Relaxed structures: SrRhCoSi2

One point defect at a time was put into SrRhCoSi2: Co vacancy; Rh-on-Co antisite. The perfect cell has 25 atoms. Its lattice was held, and the atoms relaxed.

A neutral Co vacancy in SrRhCoSi2 (I-4m2), 25-atom cell, relaxed in r2SCAN:
{"group": "I-4", "cell": {"a": 8.994, "c": 10.67}, "sites": [["Co", "8g", 0.1019, 0.2016, 0.2558], ["Rh", "2c", 0, 0.5, 0.25], ["Rh", "8g", 0.0996, 0.1901, 0.7463], ["Si", "4e", 0, 0, 0.3737], ["Si", "8g", 0.0961, 0.7011, 0.143], ["Si", "8g", 0.101, 0.7005, 0.8422], ["Sr", "2a", 0, 0, 0], ["Sr", "8g", 0.1027, 0.6939, 0.5037]]}

A neutral Co vacancy in SrRhCoSi2 (I-4m2), 25-atom cell, relaxed in PBEsol:
{"group": "I-4", "cell": {"a": 8.954, "c": 10.392}, "sites": [["Co", "8g", 0.1018, 0.202, 0.254], ["Rh", "2c", 0, 0.5, 0.25], ["Rh", "8g", 0.1007, 0.1901, 0.7482], ["Si", "4e", 0, 0, 0.3742], ["Si", "8g", 0.0964, 0.6996, 0.1364], ["Si", "8g", 0.1007, 0.6992, 0.8477], ["Sr", "2a", 0, 0, 0], ["Sr", "8g", 0.1021, 0.6956, 0.5041]]}

A neutral Co vacancy in SrRhCoSi2 (I-4m2), 25-atom cell, relaxed in r2SCAN+rVV10:
{"group": "I-4", "cell": {"a": 8.98, "c": 10.544}, "sites": [["Co", "8g", 0.1018, 0.2018, 0.2551], ["Rh", "2c", 0, 0.5, 0.25], ["Rh", "8g", 0.0999, 0.1902, 0.747], ["Si", "4e", 0, 0, 0.3739], ["Si", "8g", 0.0964, 0.7005, 0.1407], ["Si", "8g", 0.1011, 0.7003, 0.8444], ["Sr", "2a", 0, 0, 0], ["Sr", "8g", 0.1023, 0.6944, 0.5039]]}

A neutral Rh-on-Co antisite in SrRhCoSi2 (I-4m2), 25-atom cell, relaxed in r2SCAN:
{"group": "I-4", "cell": {"a": 8.994, "c": 10.67}, "sites": [["Co", "8g", 0.0985, 0.2007, 0.251], ["Rh", "2c", 0, 0.5, 0.25], ["Rh", "2d", 0, 0.5, 0.75], ["Rh", "8g", 0.1007, 0.1979, 0.7496], ["Si", "4e", 0, 0, 0.361], ["Si", "8g", 0.0999, 0.6998, 0.1404], ["Si", "8g", 0.1033, 0.707, 0.86], ["Sr", "2a", 0, 0, 0], ["Sr", "8g", 0.0994, 0.6995, 0.5006]]}

A neutral Rh-on-Co antisite in SrRhCoSi2 (I-4m2), 25-atom cell, relaxed in PBEsol:
{"group": "I-4", "cell": {"a": 8.954, "c": 10.392}, "sites": [["Co", "8g", 0.0987, 0.7008, 0.0008], ["Rh", "2a", 0, 0, 0], ["Rh", "2b", 0, 0, 0.5], ["Rh", "8g", 0.1007, 0.6981, 0.4997], ["Si", "4f", 0, 0.5, 0.1152], ["Si", "8g", 0.0999, 0.1999, 0.8856], ["Si", "8g", 0.1033, 0.2068, 0.6151], ["Sr", "2d", 0, 0.5, 0.75], ["Sr", "8g", 0.0993, 0.1997, 0.2506]]}

A neutral Rh-on-Co antisite in SrRhCoSi2 (I-4m2), 25-atom cell, relaxed in r2SCAN+rVV10:
{"group": "I-4", "cell": {"a": 8.98, "c": 10.544}, "sites": [["Co", "8g", 0.0986, 0.2007, 0.251], ["Rh", "2c", 0, 0.5, 0.25], ["Rh", "2d", 0, 0.5, 0.75], ["Rh", "8g", 0.1007, 0.1979, 0.7496], ["Si", "4e", 0, 0, 0.3627], ["Si", "8g", 0.0999, 0.6998, 0.1386], ["Si", "8g", 0.1033, 0.707, 0.8619], ["Sr", "2a", 0, 0, 0], ["Sr", "8g", 0.0994, 0.6995, 0.5006]]}
